Monoclinic TaNb3BiAsP2 from first principles

This crystal was derived from TaNb3As2P2 (Pmm2; itself made from NbP by substitution) by making a 2 + 2 superlattice of As and Bi (100) planes (on the ordered crystal's own axes).

We optimised the atoms and lattice with plane-wave PBEsol in VASP, keeping the symmetry. For comparison we relaxed it with the machine-learned potential PET-OMAD-S.

Computing times, on virtual CPUs of a shared server
Method | k-points | One run
PBEsol (VASP) | 8×4×2 | 4.8 min on 2 CPUs
PET-OMAD-S | n/a | under 1 s on 1 CPU
One run is the wall time to compute the 16-atom cell from scratch, at fixed geometry with those k-points, plus any analysis of its bands, orbitals and charges, which differs between methods.

The formation energy's elemental references include orthorhombic P.

Method | Formation energy (eV/atom) | Volume per atom (Å³) | Bulk modulus (GPa)
PBEsol | −0.556 | 17.61 | n/a
PET-OMAD-S | −0.574 | 17.66 | 161

It has no band gap in PBEsol.

At 0 K, PET-OMAD-S finds no imaginary vibration in a supercell of 32 atoms.

The crystal is monoclinic (Pm). Its primitive cell in POSCAR format:
TaNb3BiAsP2
1.0
0 3.4319 0
-0.0348 0 6.9494
11.8137 0 -0.0598
P Bi As Nb Ta
4 2 2 6 2
Direct
0 0.0028 0.079
0 0.5014 0.0686
0 0.2474 0.8396
0 0.7507 0.8425
0.5 0.0051 0.326
0.5 0.2527 0.5856
0.5 0.5072 0.3219
0.5 0.7372 0.6007
0 0.2742 0.2289
0 0.7358 0.2275
0.5 0.2479 0.9989
0.5 0.7534 0.0004
0.5 0.9912 0.7671
0.5 0.5044 0.7722
0 0.9611 0.5116
0 0.5274 0.4907